Relaxed structures: TiMoRu2

A uniaxial stress strained TiMoRu2 along [001]. Positive strain is tensile. The atoms and the rest of the lattice relaxed, so that the only stress is the imposed one.

TiMoRu2 (P4/mmm), +1% uniaxial strain along [001], relaxed in PBE (GPAW):
{"group": "P4/mmm", "cell": {"a": 2.979, "c": 6.652}, "sites": [["Mo", "1b", 0, 0, 0.5], ["Ru", "2h", 0.5, 0.5, 0.2333], ["Ti", "1a", 0, 0, 0]]}

TiMoRu2 (P4/mmm), +2% uniaxial strain along [001], relaxed in PBE (GPAW):
{"group": "P4/mmm", "cell": {"a": 2.969, "c": 6.717}, "sites": [["Mo", "1b", 0, 0, 0.5], ["Ru", "2h", 0.5, 0.5, 0.2334], ["Ti", "1a", 0, 0, 0]]}

TiMoRu2 (P4/mmm), +3% uniaxial strain along [001], relaxed in PBE (GPAW):
{"group": "P4/mmm", "cell": {"a": 2.958, "c": 6.783}, "sites": [["Mo", "1b", 0, 0, 0.5], ["Ru", "2h", 0.5, 0.5, 0.2335], ["Ti", "1a", 0, 0, 0]]}

TiMoRu2 (P4/mmm), +3% uniaxial strain along [001], other dimensions held, relaxed in PBE (GPAW):
{"group": "P4/mmm", "cell": {"a": 2.99, "c": 6.783}, "sites": [["Mo", "1b", 0, 0, 0.5], ["Ru", "2h", 0.5, 0.5, 0.2336], ["Ti", "1a", 0, 0, 0]]}
